Relaxed structures: RbAu2PSe4

In RbAu2PSe4, every Se atom was replaced by S or Te. Each began in the structure of RbAu2PSe4, and the atoms and the lattice relaxed within its symmetry.

RbAu2PSe4 (I222), relaxed in WC (GPAW):
{"group": "I222", "cell": {"a": 6.436, "b": 7.937, "c": 8.736}, "sites": [["Au", "4j", 0, 0.5, 0.1699], ["P", "2c", 0, 0, 0.5], ["Rb", "2a", 0, 0, 0], ["Se", "8k", 0.1867, 0.1739, 0.3498]]}

RbAu2PSe4 (I222), relaxed in r2SCAN-L (VASP):
{"group": "I222", "cell": {"a": 6.462, "b": 8.335, "c": 8.817}, "sites": [["Au", "4j", 0, 0.5, 0.1708], ["P", "2c", 0, 0, 0.5], ["Rb", "2a", 0, 0, 0], ["Se", "8k", 0.1865, 0.1657, 0.3519]]}

RbAu2PSe4 (I222), relaxed in HISS+SOC (our DFT code):
{"group": "I222", "cell": {"a": 6.415, "b": 8.38, "c": 8.959}, "sites": [["Au", "4j", 0, 0.5, 0.166], ["P", "2c", 0, 0, 0.5], ["Rb", "2a", 0, 0, 0], ["Se", "8k", 0.1867, 0.1598, 0.3547]]}

RbAu2PSe4 (I222), relaxed in rev-vdW-DF2 (CP2K):
{"group": "I222", "cell": {"a": 6.509, "b": 8.122, "c": 8.769}, "sites": [["Au", "4j", 0, 0.5, 0.1707], ["P", "2c", 0, 0, 0.5], ["Rb", "2a", 0, 0, 0], ["Se", "8k", 0.1877, 0.1729, 0.349]]}

RbAu2PS4 (I222), relaxed in PBEsol (our DFT code):
{"group": "I222", "cell": {"a": 6.072, "b": 7.8, "c": 8.498}, "sites": [["Au", "4j", 0, 0.5, 0.1706], ["P", "2c", 0, 0, 0.5], ["Rb", "2a", 0, 0, 0], ["S", "8k", 0.1839, 0.162, 0.3561]]}

RbAu2PS4 (I222), relaxed in r2SCAN (our DFT code):
{"group": "I222", "cell": {"a": 6.111, "b": 8.058, "c": 8.594}, "sites": [["Au", "4j", 0, 0.5, 0.1701], ["P", "2c", 0, 0, 0.5], ["Rb", "2a", 0, 0, 0], ["S", "8k", 0.1831, 0.1562, 0.3585]]}

RbAu2PS4 (I222), relaxed in WC (GPAW):
{"group": "I222", "cell": {"a": 6.116, "b": 7.729, "c": 8.501}, "sites": [["Au", "4j", 0, 0.5, 0.1718], ["P", "2c", 0, 0, 0.5], ["Rb", "2a", 0, 0, 0], ["S", "8k", 0.1823, 0.1641, 0.3561]]}

RbAu2PS4 (I222), relaxed in r2SCAN+rVV10 (VASP):
{"group": "I222", "cell": {"a": 6.09, "b": 7.855, "c": 8.418}, "sites": [["Au", "4j", 0, 0.5, 0.1743], ["P", "2c", 0, 0, 0.5], ["Rb", "2a", 0, 0, 0], ["S", "8k", 0.1828, 0.1607, 0.3569]]}

RbAu2PS4 (I222), relaxed in r2SCAN-L (VASP):
{"group": "I222", "cell": {"a": 6.134, "b": 8.019, "c": 8.521}, "sites": [["Au", "4j", 0, 0.5, 0.1735], ["P", "2c", 0, 0, 0.5], ["Rb", "2a", 0, 0, 0], ["S", "8k", 0.1815, 0.1578, 0.3577]]}

RbAu2PS4 (I222), relaxed in HISS+SOC (our DFT code):
{"group": "I222", "cell": {"a": 6.102, "b": 8.122, "c": 8.674}, "sites": [["Au", "4j", 0, 0.5, 0.1681], ["P", "2c", 0, 0, 0.5], ["Rb", "2a", 0, 0, 0], ["S", "8k", 0.1822, 0.1519, 0.3603]]}

RbAu2PTe4 (I222), unstable to distortion according to a learned potential, relaxed in PBEsol (our DFT code):
{"group": "I222", "cell": {"a": 6.888, "b": 8.395, "c": 9.084}, "sites": [["Au", "4j", 0, 0.5, 0.1671], ["P", "2c", 0, 0, 0.5], ["Rb", "2a", 0, 0, 0], ["Te", "8k", 0.1963, 0.1819, 0.3434]]}

RbAu2PTe4 (I222), unstable to distortion according to a learned potential, relaxed in r2SCAN (our DFT code):
{"group": "I222", "cell": {"a": 6.936, "b": 8.804, "c": 9.36}, "sites": [["Au", "4j", 0, 0.5, 0.164], ["P", "2c", 0, 0, 0.5], ["Rb", "2a", 0, 0, 0], ["Te", "8k", 0.1968, 0.1719, 0.3473]]}

RbAu2PTe4 (I222), unstable to distortion according to a learned potential, relaxed in WC (GPAW):
{"group": "I222", "cell": {"a": 6.912, "b": 8.291, "c": 9.054}, "sites": [["Au", "4j", 0, 0.5, 0.1679], ["P", "2c", 0, 0, 0.5], ["Rb", "2a", 0, 0, 0], ["Te", "8k", 0.1952, 0.1847, 0.3426]]}

RbAu2PTe4 (I222), unstable to distortion according to a learned potential, relaxed in r2SCAN+rVV10 (VASP):
{"group": "I222", "cell": {"a": 6.909, "b": 8.617, "c": 9.12}, "sites": [["Au", "4j", 0, 0.5, 0.1685], ["P", "2c", 0, 0, 0.5], ["Rb", "2a", 0, 0, 0], ["Te", "8k", 0.197, 0.1773, 0.3451]]}

RbAu2PTe4 (I222), unstable to distortion according to a learned potential, relaxed in r2SCAN-L (VASP):
{"group": "I222", "cell": {"a": 6.941, "b": 8.813, "c": 9.311}, "sites": [["Au", "4j", 0, 0.5, 0.1676], ["P", "2c", 0, 0, 0.5], ["Rb", "2a", 0, 0, 0], ["Te", "8k", 0.1953, 0.1732, 0.3465]]}

RbAu2PTe4 (I222), unstable to distortion according to a learned potential, relaxed in HISS+SOC (our DFT code):
{"group": "I222", "cell": {"a": 6.916, "b": 8.816, "c": 9.477}, "sites": [["Au", "4j", 0, 0.5, 0.1624], ["P", "2c", 0, 0, 0.5], ["Rb", "2a", 0, 0, 0], ["Te", "8k", 0.1951, 0.168, 0.3486]]}

RbAu2PTe4 (I222), unstable to distortion according to a learned potential, relaxed in rev-vdW-DF2 (CP2K) (doubtful: it relaxed to a cell whose proportions differ from the given one's by over 8%):
{"group": "I222", "cell": {"a": 7.125, "b": 8.335, "c": 9.195}, "sites": [["Au", "4j", 0, 0.5, 0.1634], ["P", "2c", 0, 0, 0.5], ["Rb", "2a", 0, 0, 0], ["Te", "8k", 0.1961, 0.1854, 0.3412]]}

RbAu2PS4 (I222), held on the lattice of RbAu2PSe4, relaxed in HSE06 (our DFT code):
{"group": "I222", "cell": {"a": 6.437, "b": 8.526, "c": 9.014}, "sites": [["Au", "4j", 0, 0.5, 0.1572], ["P", "2c", 0, 0, 0.5], ["Rb", "2a", 0, 0, 0], ["S", "8k", 0.1847, 0.1391, 0.3631]]}

RbAu2PS4 (I222), held on the lattice of RbAu2PSe4, relaxed in PBEsol (our DFT code):
{"group": "I222", "cell": {"a": 6.396, "b": 8.003, "c": 8.732}, "sites": [["Au", "4j", 0, 0.5, 0.1605], ["P", "2c", 0, 0, 0.5], ["Rb", "2a", 0, 0, 0], ["S", "8k", 0.1873, 0.1495, 0.358]]}

RbAu2PS4 (I222), held on the lattice of RbAu2PSe4, relaxed in r2SCAN (our DFT code):
{"group": "I222", "cell": {"a": 6.433, "b": 8.327, "c": 8.867}, "sites": [["Au", "4j", 0, 0.5, 0.1593], ["P", "2c", 0, 0, 0.5], ["Rb", "2a", 0, 0, 0], ["S", "8k", 0.1857, 0.1439, 0.3609]]}

RbAu2PS4 (I222), held on the lattice of RbAu2PSe4, relaxed in WC (GPAW):
{"group": "I222", "cell": {"a": 6.435, "b": 7.94, "c": 8.736}, "sites": [["Au", "4j", 0, 0.5, 0.1616], ["P", "2c", 0, 0, 0.5], ["Rb", "2a", 0, 0, 0], ["S", "8k", 0.1856, 0.1516, 0.3581]]}

RbAu2PS4 (I222), held on the lattice of RbAu2PSe4, relaxed in r2SCAN+rVV10 (VASP):
{"group": "I222", "cell": {"a": 6.414, "b": 8.134, "c": 8.677}, "sites": [["Au", "4j", 0, 0.5, 0.1632], ["P", "2c", 0, 0, 0.5], ["Rb", "2a", 0, 0, 0], ["S", "8k", 0.1855, 0.148, 0.3591]]}

RbAu2PS4 (I222), held on the lattice of RbAu2PSe4, relaxed in r2SCAN-L (VASP):
{"group": "I222", "cell": {"a": 6.462, "b": 8.336, "c": 8.816}, "sites": [["Au", "4j", 0, 0.5, 0.1621], ["P", "2c", 0, 0, 0.5], ["Rb", "2a", 0, 0, 0], ["S", "8k", 0.1839, 0.1445, 0.3604]]}

RbAu2PS4 (I222), held on the lattice of RbAu2PSe4, relaxed in HISS+SOC (our DFT code):
{"group": "I222", "cell": {"a": 6.414, "b": 8.382, "c": 8.957}, "sites": [["Au", "4j", 0, 0.5, 0.1576], ["P", "2c", 0, 0, 0.5], ["Rb", "2a", 0, 0, 0], ["S", "8k", 0.1845, 0.1401, 0.363]]}
